Relaxed structures: CeFeCoP2

In CeFeCoP2, every Co atom was replaced by Ru or Ir. Each began in the structure of CeFeCoP2, and the atoms and the lattice relaxed within its symmetry.

CeFeIrP2 (I-4m2), held on the lattice of CeFeCoP2, relaxed in PBE (VASP):
{"group": "I-4m2", "cell": {"a": 3.721, "c": 10.847}, "sites": [["Ce", "2a", 0, 0, 0], ["Fe", "2c", 0, 0.5, 0.25], ["Ir", "2d", 0, 0.5, 0.75], ["P", "4e", 0, 0, 0.3695]]}
